Relaxed structures: CdHg3S2Te2

One point defect at a time was put into CdHg3S2Te2: S vacancy; Hg vacancy (site 2 of 2); S-on-Hg antisite (site 2 of 2). The perfect cell has 32 atoms. Its lattice was held, and the atoms relaxed.

CdHg3S2Te2 (Amm2), relaxed in PBEsol:
{"group": "Amm2", "cell": {"a": 4.382, "b": 8.759, "c": 12.338}, "sites": [["Cd", "2a", 0, 0, 0.9839], ["Hg", "2a", 0, 0, 0.4871], ["Hg", "4e", 0.5, 0.2485, 0.264], ["S", "4d", 0, 0.2498, 0.8758], ["Te", "2b", 0.5, 0, 0.1235], ["Te", "2b", 0.5, 0, 0.6259]]}

A neutral S vacancy in CdHg3S2Te2 (Amm2), 32-atom cell, relaxed in PBEsol:
31
Lattice="8.7645 0 0 -4.3823 -8.759 0 0 0 -12.3382" pbc="T T T"
Te -2.076 -4.416 -10.778
Te 2.076 -4.416 -10.778
Te -2.208 -8.544 -10.738
Te 2.208 -8.544 -10.738
Hg 2.636 -2.119 -9.388
Hg 6.128 -2.119 -9.388
Hg -2.302 -6.44 -8.79
Hg 2.302 -6.44 -8.79
S 0 -6.57 -7.603
S 4.382 -2.106 -7.582
S 4.382 -6.588 -7.427
Hg 0 -1.994 -7.407
Cd 4.382 -4.337 -6.353
Cd 0 -4.714 -5.973
Hg 0 -8.621 -5.783
Te -2.548 -8.737 -4.845
Te 2.548 -8.737 -4.845
Te 2.263 -4.214 -4.512
Te 6.502 -4.214 -4.512
Hg -2.257 -6.609 -3.062
Hg 2.257 -6.609 -3.062
Hg 2.338 -1.847 -2.885
Hg 6.427 -1.847 -2.885
S 0 -6.548 -1.659
S 0 -2.078 -1.59
S 4.382 -6.568 -1.521
S 4.382 -2.1 -1.385
Hg 0 -4.305 -0.435
Cd 4.382 -8.756 -0.162
Cd 0 -8.601 -0.145
Hg 4.382 -4.488 -0.011

A neutral Hg vacancy (site 2 of 2) in CdHg3S2Te2 (Amm2), 32-atom cell, relaxed in PBEsol:
31
Lattice="8.7645 0 0 -4.3823 -8.759 0 0 0 -12.3382" pbc="T T T"
Te 6.573 -4.304 -10.785
Te 2.191 -0.035 -10.792
Te 2.191 -8.291 -10.666
Te 2.191 -4.921 -10.574
Hg 6.573 -2 -9.153
Hg 2.191 -2.317 -9.148
Hg -2.191 -6.545 -8.905
S 0.06 -6.531 -7.85
S 4.322 -6.531 -7.85
S 0.001 -2.173 -7.74
S 4.382 -2.173 -7.74
Hg -0.008 -8.607 -6.439
Hg 4.391 -8.607 -6.439
Cd -0.014 -4.42 -6.449
Cd 4.397 -4.42 -6.449
Te -2.191 -4.383 -4.663
Te 2.191 -4.366 -4.676
Te 6.573 -0.081 -4.664
Te 2.191 -0.043 -4.659
Hg 2.191 -6.602 -2.983
Hg -2.191 -6.592 -2.946
Hg 2.191 -2.212 -2.869
Hg 6.573 -2.261 -2.843
S -0.001 -6.581 -1.562
S 4.384 -6.581 -1.562
S 0.007 -2.209 -1.443
S 4.376 -2.209 -1.443
Cd 0.076 -8.73 -0.131
Cd 4.306 -8.73 -0.131
Hg 0.128 -4.433 -0.051
Hg 4.254 -4.433 -0.051

A neutral Hg vacancy (site 2 of 2) in CdHg3S2Te2 (Amm2), 32-atom cell, relaxed in r2SCAN:
31
Lattice="8.8584 0 0 -4.4292 -8.8554 0 0 0 -12.4248" pbc="T T T"
Te -2.215 -8.702 -10.949
Te 2.215 -8.276 -10.909
Te 6.644 -4.239 -10.931
Te 2.215 -5.471 -10.793
Hg -2.215 -6.417 -8.966
Hg 2.215 -1.729 -8.953
Hg 6.644 -2.315 -8.846
S 0.068 -6.501 -7.929
S 4.361 -6.501 -7.929
S 0.027 -2.131 -7.718
S 4.402 -2.131 -7.718
Cd 0.049 -4.407 -6.48
Cd 4.381 -4.407 -6.48
Hg 0.026 -8.328 -6.272
Hg 4.403 -8.328 -6.272
Te 6.644 -4.412 -4.753
Te 2.215 -4.461 -4.669
Te 2.215 -0.211 -4.747
Te 6.644 -0.216 -4.686
Hg -2.215 -6.749 -3.222
Hg 2.215 -6.793 -3.082
Hg 2.215 -2.361 -2.798
Hg 6.644 -2.472 -2.735
S -0.051 -6.729 -1.729
S 4.48 -6.729 -1.729
S 0.016 -2.307 -1.401
S 4.413 -2.307 -1.401
Cd 0.038 -8.835 -0.258
Cd 4.391 -8.835 -0.258
Hg 0.094 -4.723 -0.095
Hg 4.335 -4.723 -0.095

A neutral S-on-Hg antisite (site 2 of 2) in CdHg3S2Te2 (Amm2), 32-atom cell, relaxed in PBEsol:
32
Lattice="8.7645 0 0 -4.3823 -8.759 0 0 0 -12.3382" pbc="T T T"
Te 2.129 -8.718 -10.988
Te 2.055 -4.564 -10.91
Te 6.465 -4.571 -10.656
Te -2.273 -8.599 -10.647
S 2.852 -6.636 -9.827
Hg 2.237 -2.207 -9.201
Hg 6.59 -2.218 -9.173
Hg -2.212 -6.565 -8.135
S 0.134 -6.541 -7.84
S 0.01 -2.237 -7.769
S 4.392 -2.171 -7.75
S 4.297 -6.571 -7.463
Hg 0.062 -8.669 -6.449
Cd 0.032 -4.431 -6.418
Cd 4.368 -4.277 -6.298
Hg -0.002 -0.185 -6.235
Te 2.158 -8.744 -4.594
Te 2.165 -4.389 -4.612
Te -2.156 -4.324 -4.648
Te 2.261 -0.032 -4.644
Hg -2.377 -6.555 -3.02
Hg 2.265 -6.558 -2.852
Hg 2.189 -2.213 -2.911
Hg 6.604 -2.168 -2.886
S -0.071 -6.58 -1.663
S 0.022 -2.248 -1.487
S 4.388 -2.088 -1.517
S 4.386 -6.542 -1.447
Hg -0.366 -4.491 -0.259
Cd -0.271 -8.647 -0.215
Cd 0.085 -0.041 -0.207
Hg 4.36 -4.183 -0.09

A neutral S-on-Hg antisite (site 2 of 2) in CdHg3S2Te2 (Amm2), 32-atom cell, relaxed in r2SCAN:
32
Lattice="8.8584 0 0 -4.4292 -8.8554 0 0 0 -12.4248" pbc="T T T"
Hg 4.328 -3.954 -12.395
Te 2.133 -8.778 -11.077
Te 2.011 -4.648 -11.014
Te -2.295 -8.707 -10.748
Te 6.476 -4.591 -10.738
S 2.898 -6.688 -9.996
Hg 2.312 -2.211 -9.304
Hg 6.798 -2.234 -9.269
Hg -2.219 -6.664 -7.96
S 0.134 -6.633 -7.898
S 0.067 -2.28 -7.801
S 4.49 -2.227 -7.846
S 4.367 -6.654 -7.431
Hg 0.23 -8.837 -6.563
Cd 0.111 -4.507 -6.445
Cd 4.459 -4.313 -6.336
Hg 0.079 -0.242 -6.197
Te -2.132 -4.359 -4.676
Te 2.394 -0.049 -4.676
Te 2.24 -8.806 -4.61
Te 2.243 -4.453 -4.621
Hg -2.637 -6.643 -3.172
Hg 2.025 -2.234 -2.964
Hg 6.657 -2.167 -2.917
Hg 2.294 -6.598 -2.766
S -0.102 -6.676 -1.763
S 4.388 -2.061 -1.598
S 4.431 -6.622 -1.409
S -0.035 -2.31 -1.447
Cd -0.308 -8.723 -0.274
Hg -0.53 -4.68 -0.324
Cd 0.078 -0.06 -0.217
